Relaxed structures: CdZnS2

A uniaxial stress strained CdZnS2 along [0001]. Positive strain is tensile. Indices refer to the conventional cell of the ordered crystal (R3m). The atoms and the rest of the lattice relaxed, so that the only stress is the imposed one.

CdZnS2 (R3m), relaxed in AM05 (SIESTA):
{"group": "R3m", "cell": {"a": 3.945, "c": 19.5}, "sites": [["Cd", "3a", 0, 0, 0.9999], ["S", "3a", 0, 0, 0.3838], ["S", "3a", 0, 0, 0.8711], ["Zn", "3a", 0, 0, 0.5026]]}

CdZnS2 (R3m), -0.8% uniaxial strain along [0001], relaxed in AM05 (SIESTA):
{"group": "R3m", "cell": {"a": 3.955, "c": 19.344}, "sites": [["Cd", "3a", 0, 0, 0.9997], ["S", "3a", 0, 0, 0.1293], ["S", "3a", 0, 0, 0.6166], ["Zn", "3a", 0, 0, 0.4971]]}

CdZnS2 (R3m), -1.6% uniaxial strain along [0001], relaxed in AM05 (SIESTA):
{"group": "R3m", "cell": {"a": 3.965, "c": 19.188}, "sites": [["Cd", "3a", 0, 0, 0.0007], ["S", "3a", 0, 0, 0.3831], ["S", "3a", 0, 0, 0.8704], ["Zn", "3a", 0, 0, 0.5032]]}

CdZnS2 (R3m), -2.4% uniaxial strain along [0001], relaxed in AM05 (SIESTA):
{"group": "R3m", "cell": {"a": 3.975, "c": 19.032}, "sites": [["Cd", "3a", 0, 0, 0.9989], ["S", "3a", 0, 0, 0.1301], ["S", "3a", 0, 0, 0.6173], ["Zn", "3a", 0, 0, 0.4963]]}

CdZnS2 (R3m), -2.4% uniaxial strain along [0001], other dimensions held, relaxed in AM05 (SIESTA):
{"group": "R3m", "cell": {"a": 3.945, "c": 19.032}, "sites": [["Cd", "3a", 0, 0, 0.9994], ["S", "3a", 0, 0, 0.1299], ["S", "3a", 0, 0, 0.6169], ["Zn", "3a", 0, 0, 0.4964]]}
